Relaxed structures: Mg2Zn5STe6

One point defect at a time was put into Mg2Zn5STe6: Zn-on-Mg antisite (next to 1 S and 3 Te); S-on-Te antisite (site 1 of 6); Te vacancy (site 6 of 6). The perfect cell has 42 atoms. Its lattice was held, and the atoms relaxed.

Mg2Zn5STe6 (R3m), relaxed in HSE06:
{"group": "R3m", "cell": {"a": 4.333, "c": 74.62}, "sites": [["Mg", "3a", 0, 0, 0.5039], ["Mg", "3a", 0, 0, 0.6422], ["S", "3a", 0, 0, 0.5367], ["Te", "3a", 0, 0, 0.1083], ["Te", "3a", 0, 0, 0.2468], ["Te", "3a", 0, 0, 0.3941], ["Te", "3a", 0, 0, 0.6796], ["Te", "3a", 0, 0, 0.8225], ["Te", "3a", 0, 0, 0.9609], ["Zn", "3a", 0, 0, 0.0728], ["Zn", "3a", 0, 0, 0.2113], ["Zn", "3a", 0, 0, 0.3585], ["Zn", "3a", 0, 0, 0.787], ["Zn", "3a", 0, 0, 0.9253]]}

Mg2Zn5STe6 (R3m), relaxed in PBEsol:
{"group": "R3m", "cell": {"a": 4.283, "c": 73.99}, "sites": [["Mg", "3a", 0, 0, 0.3576], ["Mg", "3a", 0, 0, 0.4959], ["S", "3a", 0, 0, 0.4629], ["Te", "3a", 0, 0, 0.0395], ["Te", "3a", 0, 0, 0.1779], ["Te", "3a", 0, 0, 0.32], ["Te", "3a", 0, 0, 0.6058], ["Te", "3a", 0, 0, 0.7533], ["Te", "3a", 0, 0, 0.8918], ["Zn", "3a", 0, 0, 0.0749], ["Zn", "3a", 0, 0, 0.2132], ["Zn", "3a", 0, 0, 0.6412], ["Zn", "3a", 0, 0, 0.7887], ["Zn", "3a", 0, 0, 0.9272]]}

A neutral Zn-on-Mg antisite (next to 1 S and 3 Te) in Mg2Zn5STe6 (R3m), 42-atom cell, relaxed in HSE06:
42
Lattice="0 -7.5044 0 -6.499 -3.7522 0 2.1663 -1.2507 -24.8734" pbc="T T T"
Te -4.332 -7.504 -23.903
Te -0.001 -7.504 -23.906
Te -2.166 -3.753 -23.903
Zn -4.333 -10.006 -22.985
Zn -2.166 -6.254 -22.978
Zn 0 -2.501 -22.985
Te -4.333 -10.006 -20.329
Te -2.166 -6.254 -20.32
Te 0 -2.501 -20.329
Zn -2.167 -8.758 -19.419
Zn -4.335 -5.001 -19.419
Zn 0.003 -5.001 -19.419
Te -2.166 -8.765 -16.76
Te -4.341 -4.998 -16.76
Te 0.009 -4.998 -16.76
Zn -4.32 -7.497 -15.854
Zn -0.013 -7.497 -15.854
Zn -2.166 -3.767 -15.854
Te -4.273 -7.47 -13.196
Te -0.06 -7.47 -13.196
Te -2.166 -3.821 -13.196
Zn -2.166 -6.254 -12.178
Mg -4.333 -10.006 -12.145
Mg 0 -2.501 -12.145
S -2.166 -6.254 -9.808
S -4.333 -10.006 -9.708
S 0 -2.501 -9.708
Zn -2.166 -8.742 -9.142
Zn -4.321 -5.01 -9.142
Zn -0.012 -5.01 -9.142
Te -2.166 -8.749 -6.488
Te -4.327 -5.006 -6.488
Te -0.005 -5.006 -6.488
Zn -4.336 -7.506 -5.594
Zn 0.003 -7.506 -5.594
Zn -2.166 -3.749 -5.594
Te -4.334 -7.506 -2.936
Te 0.001 -7.505 -2.936
Te -2.166 -3.75 -2.936
Mg -4.333 -10.006 -1.832
Mg -2.167 -6.253 -1.837
Mg 0 -2.501 -1.832

A neutral Zn-on-Mg antisite (next to 1 S and 3 Te) in Mg2Zn5STe6 (R3m), 42-atom cell, relaxed in PBEsol:
42
Lattice="0 -7.4176 0 -6.4238 -3.7088 0 2.1413 -1.2363 -24.6634" pbc="T T T"
Te -4.281 -7.417 -23.671
Te -0.002 -7.417 -23.676
Te -2.141 -3.71 -23.671
Zn -4.284 -9.891 -22.767
Zn -2.14 -6.182 -22.758
Zn 0 -2.471 -22.767
Te -4.283 -9.89 -20.144
Te -2.141 -6.181 -20.133
Te 0 -2.472 -20.144
Zn -2.142 -8.658 -19.247
Zn -4.286 -4.943 -19.247
Zn 0.003 -4.943 -19.247
Te -2.142 -8.665 -16.62
Te -4.293 -4.939 -16.62
Te 0.009 -4.939 -16.62
Zn -4.269 -7.409 -15.728
Zn -0.015 -7.409 -15.729
Zn -2.142 -3.725 -15.728
Te -4.213 -7.378 -13.104
Te -0.069 -7.378 -13.105
Te -2.141 -3.789 -13.104
Zn -2.141 -6.181 -12.078
Mg -4.282 -9.89 -12.033
Mg 0 -2.473 -12.033
S -2.141 -6.181 -9.734
S -4.282 -9.89 -9.599
S 0 -2.473 -9.599
Zn -2.141 -8.636 -9.074
Zn -4.267 -4.954 -9.074
Zn -0.015 -4.954 -9.074
Te -2.141 -8.646 -6.447
Te -4.275 -4.95 -6.446
Te -0.007 -4.95 -6.447
Zn -4.287 -7.421 -5.568
Zn 0.005 -7.421 -5.568
Zn -2.141 -3.704 -5.568
Te -4.285 -7.42 -2.944
Te 0.002 -7.419 -2.944
Te -2.141 -3.706 -2.944
Mg -4.282 -9.891 -1.804
Mg -2.142 -6.181 -1.812
Mg 0.001 -2.472 -1.804

A neutral Zn-on-Mg antisite (next to 1 S and 3 Te) in Mg2Zn5STe6 (R3m), 42-atom cell, relaxed in r2SCAN:
42
Lattice="0 -7.4768 0 -6.4751 -3.7384 0 2.1584 -1.2461 -24.7884" pbc="T T T"
Te -4.316 -7.476 -23.808
Te -0.001 -7.476 -23.812
Te -2.158 -3.74 -23.808
Zn -4.318 -9.969 -22.894
Zn -2.158 -6.231 -22.886
Zn 0 -2.491 -22.894
Te -4.317 -9.969 -20.252
Te 0 -2.492 -20.252
Te -2.158 -6.231 -20.242
Zn -2.159 -8.727 -19.349
Zn -4.32 -4.983 -19.349
Zn 0.003 -4.982 -19.349
Te -2.159 -8.734 -16.702
Te -4.327 -4.979 -16.702
Te 0.009 -4.979 -16.702
Zn -4.303 -7.468 -15.803
Zn -0.015 -7.468 -15.804
Zn -2.159 -3.755 -15.803
Te -4.252 -7.44 -13.158
Te -0.064 -7.44 -13.158
Te -2.158 -3.813 -13.158
Mg -4.317 -9.969 -12.103
Zn -2.158 -6.231 -12.142
Mg 0 -2.492 -12.103
S -2.158 -6.231 -9.782
S -4.317 -9.969 -9.667
S 0 -2.492 -9.667
Zn -2.158 -8.707 -9.113
Zn -4.303 -4.992 -9.112
Zn -0.014 -4.992 -9.113
Te -2.158 -8.716 -6.471
Te -4.31 -4.988 -6.471
Te -0.006 -4.988 -6.471
Zn -4.32 -7.479 -5.585
Zn 0.004 -7.479 -5.585
Zn -2.158 -3.734 -5.585
Te -4.319 -7.478 -2.939
Te 0.001 -7.478 -2.939
Te -2.158 -3.736 -2.939
Mg -4.317 -9.97 -1.823
Mg -2.159 -6.23 -1.83
Mg 0.001 -2.492 -1.823

A neutral S-on-Te antisite (site 1 of 6) in Mg2Zn5STe6 (R3m), 42-atom cell, relaxed in HSE06 (doubtful: the cells may differ in a second way, such as a distortion that only some of them made, so their differences needn't come from the stated change):
42
Lattice="0 -7.5044 0 -6.499 -3.7522 0 2.1663 -1.2507 -24.8734" pbc="T T T"
Te -4.32 -7.512 -24.01
Te -0.012 -7.512 -24.006
Te -2.166 -3.738 -24.006
Zn -4.332 -10.004 -23.073
Zn -2.167 -6.255 -23.073
Zn 0.001 -2.502 -23.073
Te -4.337 -10.003 -20.41
Te -2.171 -6.251 -20.41
Te 0.009 -2.507 -20.41
Zn -2.159 -8.759 -19.501
Zn -4.333 -4.995 -19.488
Zn -0.007 -5.007 -19.488
Te -2.154 -8.762 -16.832
Te -4.333 -4.989 -16.824
Te -0.012 -5.01 -16.824
Zn -4.331 -7.505 -15.973
Zn -0.001 -7.505 -15.882
Zn -2.166 -3.751 -15.882
Te -4.332 -7.505 -13.325
Te 0 -7.505 -13.209
Te -2.166 -3.752 -13.209
Mg -4.333 -9.957 -12.132
Mg -2.209 -6.278 -12.132
Mg 0.043 -2.527 -12.133
S -4.333 -9.892 -9.675
S -2.265 -6.311 -9.675
S 0.099 -2.559 -9.675
Zn -2.597 -8.506 -8.958
Zn -4.333 -5.499 -8.958
Zn 0.429 -4.755 -8.958
Te -2.208 -8.731 -6.346
Te -4.333 -5.051 -6.345
Te 0.041 -4.979 -6.345
Zn 0 -7.504 -5.526
Zn -2.167 -3.752 -5.526
Zn -4.332 -7.505 -5.254
S -4.332 -7.505 -2.86
Te 0 -7.504 -2.876
Te -2.167 -3.752 -2.876
Mg -4.333 -9.795 -1.944
Mg -6.317 -6.359 -1.947
Mg -2.349 -6.359 -1.944

A neutral S-on-Te antisite (site 1 of 6) in Mg2Zn5STe6 (R3m), 42-atom cell, relaxed in PBEsol:
42
Lattice="0 -7.4176 0 -6.4238 -3.7088 0 2.1413 -1.2363 -24.6634" pbc="T T T"
Te -4.27 -7.425 -23.781
Te -0.012 -7.425 -23.781
Te -2.141 -3.695 -23.781
Zn -4.283 -9.89 -22.858
Zn -2.141 -6.181 -22.858
Zn 0 -2.472 -22.858
Te -4.289 -9.894 -20.225
Te -2.141 -6.174 -20.225
Te 0.005 -2.475 -20.225
Zn -2.142 -8.653 -19.332
Zn -4.283 -4.946 -19.314
Zn 0 -4.945 -19.314
Te -2.142 -8.653 -16.692
Te -4.283 -4.946 -16.68
Te 0 -4.944 -16.68
Zn -4.281 -7.419 -15.779
Zn -0.003 -7.419 -15.785
Zn -2.142 -3.706 -15.785
Te 0 -7.418 -13.153
Te -2.141 -3.708 -13.153
Te -4.281 -7.418 -13.146
Mg -4.283 -9.894 -11.996
Mg -2.138 -6.179 -11.996
Mg -0.002 -2.472 -11.996
S -4.282 -9.898 -9.535
S -2.134 -6.177 -9.535
S -0.007 -2.469 -9.535
Zn -2.172 -8.636 -8.947
Zn -4.282 -4.981 -8.947
Zn 0.031 -4.927 -8.947
Te -2.166 -8.64 -6.311
Te -4.282 -4.974 -6.311
Te 0.025 -4.931 -6.311
Zn 0 -7.418 -5.473
Zn -2.141 -3.709 -5.473
Zn -4.282 -7.418 -5.295
S -4.283 -7.417 -2.917
Te 0 -7.417 -2.858
Te -2.141 -3.709 -2.858
Mg -4.283 -9.663 -1.928
Mg -6.228 -6.295 -1.928
Mg -2.338 -6.295 -1.928

A neutral S-on-Te antisite (site 1 of 6) in Mg2Zn5STe6 (R3m), 42-atom cell, relaxed in r2SCAN:
42
Lattice="0 -7.4768 0 -6.4751 -3.7384 0 2.1584 -1.2461 -24.7884" pbc="T T T"
Te -4.303 -7.485 -23.914
Te -0.014 -7.485 -23.915
Te -2.158 -3.722 -23.915
Zn -4.317 -9.969 -22.982
Zn -2.158 -6.23 -22.982
Zn 0 -2.492 -22.983
Te -4.322 -9.972 -20.329
Te -2.158 -6.224 -20.329
Te 0.005 -2.495 -20.329
Zn -2.158 -8.723 -19.429
Zn -4.317 -4.985 -19.412
Zn 0 -4.984 -19.412
Te -2.159 -8.723 -16.768
Te -4.317 -4.984 -16.757
Te 0 -4.984 -16.757
Zn -4.315 -7.478 -15.852
Zn -0.002 -7.478 -15.852
Zn -2.159 -3.736 -15.852
Te -4.316 -7.477 -13.196
Te 0 -7.477 -13.197
Te -2.158 -3.738 -13.197
Mg -4.317 -9.97 -12.067
Mg -2.158 -6.23 -12.067
Mg 0 -2.493 -12.067
S -4.317 -9.972 -9.604
S -2.156 -6.229 -9.604
S -0.002 -2.491 -9.604
Zn -2.21 -8.693 -8.991
Zn -4.317 -5.044 -8.991
Zn 0.052 -4.955 -8.991
Te -2.183 -8.709 -6.341
Te -4.317 -5.014 -6.341
Te 0.025 -4.97 -6.341
Zn 0 -7.477 -5.497
Zn -2.158 -3.738 -5.497
Zn -4.317 -7.477 -5.313
S -4.317 -7.477 -2.908
Te 0 -7.477 -2.863
Te -2.159 -3.738 -2.863
Mg -4.317 -9.745 -1.946
Mg -6.282 -6.342 -1.946
Mg -2.352 -6.342 -1.946

A neutral Te vacancy (site 6 of 6) in Mg2Zn5STe6 (R3m), 42-atom cell, relaxed in HSE06:
41
Lattice="0 -7.5044 0 -6.499 -3.7522 0 2.1663 -1.2507 -24.8734" pbc="T T T"
Te -0.01 -7.584 -23.986
Te -2.102 -3.705 -23.986
Zn 0.781 -2.953 -23.722
Zn -4.329 -10.578 -22.846
Zn -1.67 -5.972 -22.846
Te 0.197 -2.616 -20.667
Te -4.225 -10.063 -20.323
Te -2.064 -6.32 -20.323
Zn -1.905 -8.907 -19.596
Zn -4.314 -5.107 -19.472
Zn 0.099 -4.968 -19.472
Te -2.056 -8.82 -16.906
Te -4.262 -5.042 -16.828
Te 0.068 -5.046 -16.828
Zn -4.234 -7.562 -16.002
Zn 0.062 -7.553 -15.902
Zn -2.094 -3.782 -15.902
Te -4.306 -7.521 -13.362
Te 0.006 -7.512 -13.24
Te -2.157 -3.754 -13.24
Mg -4.333 -9.963 -12.157
Mg -2.204 -6.275 -12.157
Mg 0.059 -2.536 -12.171
S -4.42 -9.869 -9.707
S -2.329 -6.248 -9.707
S 0.065 -2.54 -9.728
Zn -2.737 -8.426 -8.97
Zn -4.403 -5.405 -9.002
Zn 0.312 -4.742 -9.002
Te -2.376 -8.634 -6.367
Te -4.469 -4.942 -6.396
Te -0.122 -4.917 -6.396
Zn -0.154 -7.44 -5.558
Zn -2.3 -3.652 -5.558
Zn -4.539 -7.386 -5.32
Te -0.208 -7.488 -2.903
Te -2.285 -3.581 -2.903
Te -4.645 -7.325 -2.656
Mg -4.543 -9.955 -1.894
Mg -2.316 -6.098 -1.894
Mg -0.331 -2.311 -1.37

A neutral Te vacancy (site 6 of 6) in Mg2Zn5STe6 (R3m), 42-atom cell, relaxed in PBEsol:
41
Lattice="0 -7.4176 0 -6.4238 -3.7088 0 2.1413 -1.2363 -24.6634" pbc="T T T"
Te -0.017 -7.54 -23.772
Te -2.045 -3.634 -23.772
Zn 0.76 -2.912 -23.394
Zn -4.281 -10.423 -22.675
Zn -1.68 -5.917 -22.675
Te 0.179 -2.577 -20.509
Te -4.19 -9.94 -20.161
Te -2.052 -6.237 -20.161
Zn -1.91 -8.788 -19.442
Zn -4.271 -5.043 -19.323
Zn 0.09 -4.907 -19.323
Te -2.061 -8.701 -16.78
Te -4.23 -4.985 -16.703
Te 0.061 -4.971 -16.703
Zn -4.204 -7.463 -15.826
Zn 0.044 -7.456 -15.815
Zn -2.087 -3.729 -15.815
Te -4.281 -7.419 -13.198
Te -0.01 -7.417 -13.19
Te -2.148 -3.701 -13.19
Mg -4.297 -9.884 -12.028
Mg -2.154 -6.172 -12.028
Mg -0.007 -2.469 -12.024
S -4.357 -9.853 -9.574
S -2.211 -6.136 -9.574
S -0.073 -2.431 -9.565
Zn -2.253 -8.59 -8.968
Zn -4.36 -4.921 -8.97
Zn -0.06 -4.891 -8.97
Te -2.301 -8.562 -6.336
Te -4.381 -4.882 -6.338
Te -0.104 -4.892 -6.338
Zn -0.124 -7.384 -5.481
Zn -2.233 -3.62 -5.481
Zn -4.449 -7.322 -5.352
Te -0.192 -7.452 -2.862
Te -2.208 -3.526 -2.862
Te -4.613 -7.228 -2.7
Mg -4.477 -9.826 -1.895
Mg -2.294 -6.046 -1.895
Mg -0.305 -2.297 -1.227

A neutral Te vacancy (site 6 of 6) in Mg2Zn5STe6 (R3m), 42-atom cell, relaxed in r2SCAN:
41
Lattice="0 -7.4768 0 -6.4751 -3.7384 0 2.1584 -1.2461 -24.7884" pbc="T T T"
Te -0.007 -7.559 -23.896
Te -2.091 -3.692 -23.896
Zn 0.777 -2.942 -23.607
Zn -4.311 -10.538 -22.765
Zn -1.664 -5.952 -22.765
Te 0.201 -2.609 -20.599
Te -4.207 -10.025 -20.255
Te -2.056 -6.299 -20.255
Zn -1.896 -8.875 -19.532
Zn -4.293 -5.087 -19.413
Zn 0.1 -4.955 -19.413
Te -2.045 -8.789 -16.855
Te -4.245 -5.024 -16.78
Te 0.069 -5.027 -16.78
Zn -4.216 -7.535 -15.96
Zn 0.064 -7.525 -15.86
Zn -2.085 -3.771 -15.86
Te -4.288 -7.494 -13.33
Te 0.009 -7.486 -13.21
Te -2.147 -3.742 -13.21
Mg -4.314 -9.929 -12.115
Mg -2.192 -6.254 -12.115
Mg 0.06 -2.528 -12.127
S -4.404 -9.835 -9.663
S -2.319 -6.223 -9.663
S 0.058 -2.527 -9.681
Zn -4.389 -5.384 -8.964
Zn 0.309 -4.723 -8.964
Zn -2.732 -8.392 -8.935
Te -4.452 -4.92 -6.372
Te -0.124 -4.9 -6.372
Te -2.368 -8.603 -6.345
Zn -0.155 -7.414 -5.539
Zn -2.291 -3.637 -5.539
Zn -4.524 -7.358 -5.307
Te -0.211 -7.467 -2.897
Te -2.272 -3.562 -2.897
Te -4.639 -7.291 -2.652
Mg -4.53 -9.915 -1.891
Mg -2.313 -6.074 -1.891
Mg -0.338 -2.298 -1.324
